Relaxed structures: CrAu3

One point defect at a time was put into CrAu3: Cr vacancy; Au vacancy (site 2 of 2); N interstitial. The perfect cell has 32 atoms. Its lattice was held, and the atoms relaxed.

CrAu3 (I4/mmm), spin-polarized, relaxed in r2SCAN:
{"group": "I4/mmm", "cell": {"a": 4.116, "c": 7.995}, "sites": [["Au", "2b", 0, 0, 0.5], ["Au", "4d", 0, 0.5, 0.25], ["Cr", "2a", 0, 0, 0]]}

CrAu3 (I4/mmm), spin-polarized, relaxed in PBEsol:
{"group": "I4/mmm", "cell": {"a": 4.07, "c": 7.887}, "sites": [["Au", "2b", 0, 0, 0.5], ["Au", "4d", 0, 0.5, 0.25], ["Cr", "2a", 0, 0, 0]]}

A neutral Cr vacancy in CrAu3 (I4/mmm), 32-atom cell, spin-polarized, relaxed in r2SCAN:
{"group": "I4/mmm", "cell": {"a": 8.233, "c": 15.991}, "sites": [["Au", "4d", 0, 0.5, 0.25], ["Au", "4e", 0, 0, 0.2494], ["Au", "8h", 0.2478, 0.2478, 0], ["Au", "16n", 0, 0.248, 0.1239], ["Au", "16n", 0, 0.2504, 0.3755], ["Cr", "2b", 0, 0, 0.5], ["Cr", "4c", 0, 0.5, 0], ["Cr", "8f", 0.25, 0.25, 0.25]]}

A neutral Cr vacancy in CrAu3 (I4/mmm), 32-atom cell, spin-polarized, relaxed in PBEsol:
{"group": "I4/mmm", "cell": {"a": 8.14, "c": 15.774}, "sites": [["Au", "4d", 0, 0.5, 0.25], ["Au", "4e", 0, 0, 0.2492], ["Au", "8h", 0.2484, 0.2484, 0], ["Au", "16n", 0, 0.2488, 0.1239], ["Au", "16n", 0, 0.2503, 0.3754], ["Cr", "2b", 0, 0, 0.5], ["Cr", "4c", 0, 0.5, 0], ["Cr", "8f", 0.25, 0.25, 0.25]]}

A neutral Au vacancy (site 2 of 2) in CrAu3 (I4/mmm), 32-atom cell, spin-polarized, relaxed in r2SCAN:
{"group": "I-4m2", "cell": {"a": 8.233, "c": 15.991}, "sites": [["Au", "2b", 0, 0, 0.5], ["Au", "2c", 0, 0.5, 0.25], ["Au", "2d", 0, 0.5, 0.75], ["Au", "4e", 0, 0, 0.2485], ["Au", "4f", 0, 0.5, 0.5001], ["Au", "8g", 0.2458, 0.2458, 0], ["Au", "8h", 0.2485, 0.2515, 0.75], ["Au", "8i", 0, 0.2434, 0.8781], ["Au", "8i", 0, 0.2491, 0.375], ["Cr", "8i", 0, 0.2484, 0.1233], ["Cr", "8i", 0, 0.2507, 0.6241]]}

A neutral Au vacancy (site 2 of 2) in CrAu3 (I4/mmm), 32-atom cell, spin-polarized, relaxed in PBEsol:
{"group": "I-4m2", "cell": {"a": 8.14, "c": 15.774}, "sites": [["Au", "2b", 0, 0, 0.5], ["Au", "2c", 0, 0.5, 0.25], ["Au", "2d", 0, 0.5, 0.75], ["Au", "4e", 0, 0, 0.2492], ["Au", "4f", 0, 0.5, 0.5005], ["Au", "8g", 0.2459, 0.2459, 0], ["Au", "8h", 0.2485, 0.2515, 0.75], ["Au", "8i", 0, 0.2423, 0.8779], ["Au", "8i", 0, 0.2493, 0.3752], ["Cr", "8i", 0, 0.2491, 0.1236], ["Cr", "8i", 0, 0.2511, 0.6241]]}

A neutral N interstitial in CrAu3 (I4/mmm), 32-atom cell, spin-polarized, relaxed in r2SCAN:
{"group": "Immm", "cell": {"a": 8.233, "b": 8.233, "c": 15.991}, "sites": [["Au", "4e", 0.2472, 0, 0], ["Au", "4f", 0.2198, 0, 0.5], ["Au", "4i", 0, 0, 0.121], ["Au", "4i", 0, 0, 0.3689], ["Au", "4j", 0, 0.5, 0.1426], ["Au", "4j", 0, 0.5, 0.3758], ["Au", "8l", 0, 0.2457, 0.2513], ["Au", "16o", 0.2494, 0.2502, 0.1238], ["Cr", "4g", 0, 0.2728, 0], ["Cr", "4h", 0, 0.2557, 0.5], ["Cr", "8m", 0.2469, 0, 0.2458], ["N", "2d", 0, 0.5, 0]]}

A neutral N interstitial in CrAu3 (I4/mmm), 32-atom cell, spin-polarized, relaxed in PBEsol:
{"group": "Immm", "cell": {"a": 8.14, "b": 8.14, "c": 15.774}, "sites": [["Au", "4e", 0.248, 0, 0], ["Au", "4f", 0.2199, 0, 0.5], ["Au", "4i", 0, 0, 0.1208], ["Au", "4i", 0, 0, 0.3689], ["Au", "4j", 0, 0.5, 0.1423], ["Au", "4j", 0, 0.5, 0.3757], ["Au", "8l", 0, 0.2455, 0.2512], ["Au", "16o", 0.2494, 0.2503, 0.1239], ["Cr", "4g", 0, 0.2758, 0], ["Cr", "4h", 0, 0.2556, 0.5], ["Cr", "8m", 0.247, 0, 0.2458], ["N", "2d", 0, 0.5, 0]]}
